Relaxed structures: LaYRhGe

In LaYRhGe, every Rh atom was replaced by Cu, Pt or Au. Each began in the structure of LaYRhGe, and the atoms and the lattice relaxed within its symmetry.

LaYRhGe (Amm2), relaxed in optB86b-vdW (VASP):
{"group": "Amm2", "cell": {"a": 4.357, "b": 4.293, "c": 10.019}, "sites": [["Ge", "2b", 0.5, 0, 0.5862], ["La", "2a", 0, 0, 0.0004], ["Rh", "2a", 0, 0, 0.7341], ["Y", "2b", 0.5, 0, 0.2875]]}

LaYRhGe (Amm2), relaxed in r2SCAN (our DFT code):
{"group": "Amm2", "cell": {"a": 4.421, "b": 4.424, "c": 9.805}, "sites": [["Ge", "2b", 0.5, 0, 0.4096], ["La", "2a", 0, 0, 0.0047], ["Rh", "2a", 0, 0, 0.2639], ["Y", "2b", 0.5, 0, 0.7137]]}

LaYRhGe (Amm2), relaxed in MS-B86bl (VASP):
{"group": "Amm2", "cell": {"a": 4.346, "b": 4.383, "c": 9.989}, "sites": [["Ge", "2b", 0.5, 0, 0.4115], ["La", "2a", 0, 0, 0.0003], ["Rh", "2a", 0, 0, 0.2674], ["Y", "2b", 0.5, 0, 0.7127]]}

LaYRhGe (Amm2), relaxed in mBEEF (VASP):
{"group": "Amm2", "cell": {"a": 4.382, "b": 4.472, "c": 9.729}, "sites": [["Ge", "2b", 0.5, 0, 0.4055], ["La", "2a", 0, 0, 0.0072], ["Rh", "2a", 0, 0, 0.2651], ["Y", "2b", 0.5, 0, 0.7141]]}

LaYRhGe (Amm2), relaxed in HSE06 (our DFT code):
{"group": "Amm2", "cell": {"a": 4.401, "b": 4.432, "c": 9.793}, "sites": [["Ge", "2b", 0.5, 0, 0.4095], ["La", "2a", 0, 0, 0.0057], ["Rh", "2a", 0, 0, 0.2626], ["Y", "2b", 0.5, 0, 0.7141]]}

LaYCuGe (Amm2), relaxed in optB86b-vdW (VASP):
{"group": "Amm2", "cell": {"a": 4.245, "b": 4.176, "c": 10.842}, "sites": [["Cu", "2a", 0, 0, 0.7254], ["Ge", "2b", 0.5, 0, 0.5861], ["La", "2a", 0, 0, 0.0098], ["Y", "2b", 0.5, 0, 0.2867]]}

LaYCuGe (Amm2), relaxed in r2SCAN (our DFT code):
{"group": "Amm2", "cell": {"a": 4.253, "b": 4.213, "c": 11.005}, "sites": [["Cu", "2a", 0, 0, 0.725], ["Ge", "2b", 0.5, 0, 0.5878], ["La", "2a", 0, 0, 0.0108], ["Y", "2b", 0.5, 0, 0.2845]]}

LaYCuGe (Amm2), relaxed in HSE06 (our DFT code):
{"group": "Amm2", "cell": {"a": 4.283, "b": 4.212, "c": 11.059}, "sites": [["Cu", "2a", 0, 0, 0.7244], ["Ge", "2b", 0.5, 0, 0.5868], ["La", "2a", 0, 0, 0.0122], ["Y", "2b", 0.5, 0, 0.2847]]}

LaYPtGe (Amm2), relaxed in optB86b-vdW (VASP):
{"group": "Amm2", "cell": {"a": 4.353, "b": 4.032, "c": 11.042}, "sites": [["Ge", "2b", 0.5, 0, 0.5785], ["La", "2a", 0, 0, 0.0088], ["Pt", "2a", 0, 0, 0.7363], ["Y", "2b", 0.5, 0, 0.2845]]}

LaYPtGe (Amm2), relaxed in r2SCAN (our DFT code):
{"group": "Amm2", "cell": {"a": 4.355, "b": 4.07, "c": 11.145}, "sites": [["Ge", "2b", 0.5, 0, 0.5804], ["La", "2a", 0, 0, 0.0089], ["Pt", "2a", 0, 0, 0.736], ["Y", "2b", 0.5, 0, 0.2828]]}

LaYPtGe (Amm2), relaxed in HSE06 (our DFT code):
{"group": "Amm2", "cell": {"a": 4.338, "b": 4.067, "c": 11.181}, "sites": [["Ge", "2b", 0.5, 0, 0.5816], ["La", "2a", 0, 0, 0.0096], ["Pt", "2a", 0, 0, 0.7335], ["Y", "2b", 0.5, 0, 0.2835]]}

LaYAuGe (Amm2), relaxed in optB86b-vdW (VASP):
{"group": "Amm2", "cell": {"a": 4.394, "b": 4.165, "c": 11.123}, "sites": [["Au", "2a", 0, 0, 0.7378], ["Ge", "2b", 0.5, 0, 0.5736], ["La", "2a", 0, 0, 0.0127], ["Y", "2b", 0.5, 0, 0.2839]]}

LaYAuGe (Amm2), relaxed in r2SCAN (our DFT code):
{"group": "Amm2", "cell": {"a": 4.396, "b": 4.21, "c": 11.24}, "sites": [["Au", "2a", 0, 0, 0.7378], ["Ge", "2b", 0.5, 0, 0.5762], ["La", "2a", 0, 0, 0.0122], ["Y", "2b", 0.5, 0, 0.2819]]}

LaYAuGe (Amm2), relaxed in mBEEF (VASP):
{"group": "Amm2", "cell": {"a": 4.299, "b": 4.214, "c": 11.318}, "sites": [["Au", "2a", 0, 0, 0.7343], ["Ge", "2b", 0.5, 0, 0.5824], ["La", "2a", 0, 0, 0.0103], ["Y", "2b", 0.5, 0, 0.2811]]}

LaYAuGe (Amm2), relaxed in HSE06 (our DFT code):
{"group": "Amm2", "cell": {"a": 4.386, "b": 4.222, "c": 11.248}, "sites": [["Au", "2a", 0, 0, 0.7349], ["Ge", "2b", 0.5, 0, 0.5773], ["La", "2a", 0, 0, 0.0124], ["Y", "2b", 0.5, 0, 0.2835]]}

LaYAuGe (Amm2), held on the lattice of LaYRhGe, relaxed in PBEsol (our DFT code) (doubtful):
{"group": "Amm2", "cell": {"a": 4.325, "b": 4.312, "c": 9.873}, "sites": [["Au", "2a", 0, 0, 0.7318], ["Ge", "2b", 0.5, 0, 0.5732], ["La", "2a", 0, 0, 0.016], ["Y", "2b", 0.5, 0, 0.2872]]}

LaYAuGe (Amm2), held on the lattice of LaYRhGe, relaxed in optB86b-vdW (VASP):
{"group": "Amm2", "cell": {"a": 4.357, "b": 4.291, "c": 10.022}, "sites": [["Au", "2a", 0, 0, 0.7343], ["Ge", "2b", 0.5, 0, 0.5706], ["La", "2a", 0, 0, 0.0167], ["Y", "2b", 0.5, 0, 0.2864]]}

LaYAuGe (Amm2), held on the lattice of LaYRhGe, relaxed in r2SCAN (our DFT code):
{"group": "Amm2", "cell": {"a": 4.421, "b": 4.425, "c": 9.804}, "sites": [["Au", "2a", 0, 0, 0.2683], ["Ge", "2b", 0.5, 0, 0.4268], ["La", "2a", 0, 0, 0.9822], ["Y", "2b", 0.5, 0, 0.7146]]}

LaYAuGe (Amm2), held on the lattice of LaYRhGe, relaxed in HSE06 (our DFT code):
{"group": "Amm2", "cell": {"a": 4.401, "b": 4.431, "c": 9.795}, "sites": [["Au", "2a", 0, 0, 0.2705], ["Ge", "2b", 0.5, 0, 0.4252], ["La", "2a", 0, 0, 0.9831], ["Y", "2b", 0.5, 0, 0.7131]]}
